Relaxed structures: Ni6Zn2C

In Ni6Zn2C, one C atom in 4 was replaced by B, N or P. All runs used one cell of 36 atoms, in which the atoms and the lattice relaxed.

Ni6Zn2C (P4/mmm), relaxed in HSE06:
{"group": "P4/mmm", "cell": {"a": 3.716, "c": 6.951}, "sites": [["C", "1a", 0, 0, 0], ["Ni", "2e", 0, 0.5, 0.5], ["Ni", "2f", 0, 0.5, 0], ["Ni", "2g", 0, 0, 0.2616], ["Zn", "2h", 0.5, 0.5, 0.2632]]}

Ni6Zn2C (P4/mmm), relaxed in HSEsol:
{"group": "P4/mmm", "cell": {"a": 3.68, "c": 6.864}, "sites": [["C", "1a", 0, 0, 0], ["Ni", "2e", 0, 0.5, 0.5], ["Ni", "2f", 0, 0.5, 0], ["Ni", "2g", 0, 0, 0.2629], ["Zn", "2h", 0.5, 0.5, 0.2628]]}

B substituting for C in Ni6Zn2C (P4/mmm), 1 in 4, relaxed in PBEsol:
{"group": "I4/mmm", "cell": {"a": 7.435, "c": 13.745}, "sites": [["B", "2a", 0, 0, 0], ["C", "2b", 0, 0, 0.5], ["C", "4c", 0, 0.5, 0], ["Ni", "4e", 0, 0, 0.1368], ["Ni", "4e", 0, 0, 0.3668], ["Ni", "8g", 0, 0.5, 0.1333], ["Ni", "8i", 0, 0.254, 0], ["Ni", "8j", 0, 0.2496, 0.5], ["Ni", "16n", 0, 0.251, 0.251], ["Zn", "16m", 0.2479, 0.2479, 0.1301]]}

B substituting for C in Ni6Zn2C (P4/mmm), 1 in 4, relaxed in r2SCAN:
{"group": "I4/mmm", "cell": {"a": 7.464, "c": 13.749}, "sites": [["B", "2a", 0, 0, 0], ["C", "2b", 0, 0, 0.5], ["C", "4c", 0, 0.5, 0], ["Ni", "4e", 0, 0, 0.1368], ["Ni", "4e", 0, 0, 0.3667], ["Ni", "8g", 0, 0.5, 0.1333], ["Ni", "8i", 0, 0.2539, 0], ["Ni", "8j", 0, 0.2496, 0.5], ["Ni", "16n", 0, 0.2509, 0.2511], ["Zn", "16m", 0.2478, 0.2478, 0.1305]]}

B substituting for C in Ni6Zn2C (P4/mmm), 1 in 4, relaxed in HSE06:
{"group": "I4/mmm", "cell": {"a": 7.481, "c": 13.775}, "sites": [["B", "2a", 0, 0, 0], ["C", "2b", 0, 0, 0.5], ["C", "4c", 0, 0.5, 0], ["Ni", "4e", 0, 0, 0.1353], ["Ni", "4e", 0, 0, 0.3685], ["Ni", "8g", 0, 0.5, 0.1316], ["Ni", "8i", 0, 0.2545, 0], ["Ni", "8j", 0, 0.2495, 0.5], ["Ni", "16n", 0, 0.251, 0.2511], ["Zn", "16m", 0.2477, 0.2477, 0.1307]]}

B substituting for C in Ni6Zn2C (P4/mmm), 1 in 4, relaxed in HSEsol:
{"group": "I4/mmm", "cell": {"a": 7.409, "c": 13.595}, "sites": [["B", "2a", 0, 0, 0], ["C", "2b", 0, 0, 0.5], ["C", "4c", 0, 0.5, 0], ["Ni", "4e", 0, 0, 0.1359], ["Ni", "4e", 0, 0, 0.3678], ["Ni", "8g", 0, 0.5, 0.1323], ["Ni", "8i", 0, 0.2544, 0], ["Ni", "8j", 0, 0.2495, 0.5], ["Ni", "16n", 0, 0.251, 0.2511], ["Zn", "16m", 0.2478, 0.2478, 0.1306]]}

N substituting for C in Ni6Zn2C (P4/mmm), 1 in 4, relaxed in PBEsol:
{"group": "I4/mmm", "cell": {"a": 7.384, "c": 13.887}, "sites": [["C", "2b", 0, 0, 0.5], ["C", "4c", 0, 0.5, 0], ["N", "2a", 0, 0, 0], ["Ni", "4e", 0, 0, 0.132], ["Ni", "4e", 0, 0, 0.3677], ["Ni", "8g", 0, 0.5, 0.1326], ["Ni", "8i", 0, 0.25, 0], ["Ni", "8j", 0, 0.2498, 0.5], ["Ni", "16n", 0, 0.2496, 0.2497], ["Zn", "16m", 0.2491, 0.2491, 0.3687]]}

N substituting for C in Ni6Zn2C (P4/mmm), 1 in 4, relaxed in r2SCAN:
{"group": "I4/mmm", "cell": {"a": 7.411, "c": 13.905}, "sites": [["C", "2b", 0, 0, 0.5], ["C", "4c", 0, 0.5, 0], ["N", "2a", 0, 0, 0], ["Ni", "4e", 0, 0, 0.1321], ["Ni", "4e", 0, 0, 0.3677], ["Ni", "8g", 0, 0.5, 0.1327], ["Ni", "8i", 0, 0.2502, 0], ["Ni", "8j", 0, 0.2497, 0.5], ["Ni", "16n", 0, 0.2496, 0.2497], ["Zn", "16m", 0.2491, 0.2491, 0.3683]]}

N substituting for C in Ni6Zn2C (P4/mmm), 1 in 4, relaxed in HSE06:
{"group": "I4/mmm", "cell": {"a": 7.429, "c": 13.914}, "sites": [["C", "2b", 0, 0, 0.5], ["C", "4c", 0, 0.5, 0], ["N", "2a", 0, 0, 0], ["Ni", "4e", 0, 0, 0.1305], ["Ni", "4e", 0, 0, 0.3691], ["Ni", "8g", 0, 0.5, 0.1313], ["Ni", "8i", 0, 0.2502, 0], ["Ni", "8j", 0, 0.2496, 0.5], ["Ni", "16n", 0, 0.2496, 0.2498], ["Zn", "16m", 0.2492, 0.2492, 0.3682]]}

N substituting for C in Ni6Zn2C (P4/mmm), 1 in 4, relaxed in HSEsol:
{"group": "I4/mmm", "cell": {"a": 7.356, "c": 13.743}, "sites": [["C", "2b", 0, 0, 0.5], ["C", "4c", 0, 0.5, 0], ["N", "2a", 0, 0, 0], ["Ni", "4e", 0, 0, 0.131], ["Ni", "4e", 0, 0, 0.3685], ["Ni", "8g", 0, 0.5, 0.1319], ["Ni", "8i", 0, 0.2499, 0], ["Ni", "8j", 0, 0.2497, 0.5], ["Ni", "16n", 0, 0.2496, 0.2498], ["Zn", "16m", 0.2492, 0.2492, 0.3683]]}

P substituting for C in Ni6Zn2C (P4/mmm), 1 in 4, relaxed in PBEsol:
36
Lattice="-0.1598 7.5832 -0.1018 -7.5834 0.1598 -0.1019 3.9621 -3.9619 6.904" pbc="T T T"
Ni -3.903 2.007 -0.009
C -0.065 3.72 -0.009
Ni -1.969 3.851 0.046
Ni -5.656 0.033 0.22
Ni 0.124 5.476 0.388
Ni -3.636 0.041 1.719
Zn -1.819 1.789 1.665
Zn -5.759 2.036 1.697
Ni -3.896 3.89 1.732
Zn -2.027 5.798 1.655
Ni -0.02 3.552 1.813
Zn -5.599 5.708 1.757
Ni 0.07 -0.036 2.06
Ni -3.74 1.928 3.223
Ni -1.957 3.759 3.184
Ni -0.097 5.553 3.239
Ni -5.53 0.151 3.271
Ni -3.634 -1.742 3.425
Ni -1.858 0.047 3.476
Ni -0.028 1.83 3.514
Ni 1.765 3.689 3.457
Ni -3.825 3.859 4.634
Zn 1.922 -1.813 4.941
Ni -0.234 3.767 4.886
Zn -1.751 -1.972 5
Ni 0.104 -0.11 4.966
Ni -3.746 0.149 4.979
Zn 2.011 1.759 5.042
Zn -1.999 1.969 5.033
Ni 1.691 3.91 6.311
Ni -3.753 -1.871 6.48
Ni -1.78 -0.117 6.706
Ni 0.064 1.817 6.651
C -0.065 3.721 6.707
C 0.105 -0.07 6.801
P 3.628 3.449 6.798
